Relaxed structures: TaNb4VC3

One point defect at a time was put into TaNb4VC3: Ta-on-V antisite; Ta interstitial. The perfect cell has 36 atoms. Its lattice was held, and the atoms relaxed.

A neutral Ta-on-V antisite in TaNb4VC3 (P3m1), 36-atom cell, relaxed in r2SCAN:
{"group": "P3m1", "cell": {"a": 6.191, "c": 14.688}, "sites": [["C", "1b", "1/3", "2/3", 0.0031], ["C", "1b", "1/3", "2/3", 0.3246], ["C", "1b", "1/3", "2/3", 0.6669], ["C", "3d", 0.3333, 0.1666, 0.6669], ["C", "3d", 0.3336, 0.1668, 0.0043], ["C", "3d", 0.3388, 0.1694, 0.3261], ["Nb", "1a", 0, 0, 0.5806], ["Nb", "1a", 0, 0, 0.9187], ["Nb", "1c", "2/3", "1/3", 0.0912], ["Nb", "1c", "2/3", "1/3", 0.4124], ["Nb", "3d", 0, 0.5, 0.5807], ["Nb", "3d", 0.1673, 0.3346, 0.4125], ["Nb", "3d", 0.1678, 0.3356, 0.0885], ["Nb", "3d", 0.5004, 0.0009, 0.9185], ["Ta", "1a", 0, 0, 0.2468], ["Ta", "1c", "2/3", "1/3", 0.7514], ["Ta", "3d", 0.1667, 0.3333, 0.7514], ["V", "3d", 0.001, 0.5005, 0.2525]]}

A neutral Ta-on-V antisite in TaNb4VC3 (P3m1), 36-atom cell, relaxed in PBEsol:
{"group": "P3m1", "cell": {"a": 6.153, "c": 14.582}, "sites": [["C", "1b", "1/3", "2/3", 0.0032], ["C", "1b", "1/3", "2/3", 0.3246], ["C", "1b", "1/3", "2/3", 0.6665], ["C", "3d", 0.3332, 0.1666, 0.6665], ["C", "3d", 0.3337, 0.1668, 0.0044], ["C", "3d", 0.3391, 0.1695, 0.3263], ["Nb", "1a", 0, 0, 0.5805], ["Nb", "1a", 0, 0, 0.9191], ["Nb", "1c", "2/3", "1/3", 0.0913], ["Nb", "1c", "2/3", "1/3", 0.4125], ["Nb", "3d", 0.0002, 0.5001, 0.5806], ["Nb", "3d", 0.1673, 0.3346, 0.4122], ["Nb", "3d", 0.1679, 0.3358, 0.0885], ["Nb", "3d", 0.5005, 0.001, 0.9188], ["Ta", "1a", 0, 0, 0.2466], ["Ta", "1c", "2/3", "1/3", 0.7513], ["Ta", "3d", 0.1667, 0.3333, 0.7513], ["V", "3d", 0.0008, 0.5004, 0.2528]]}
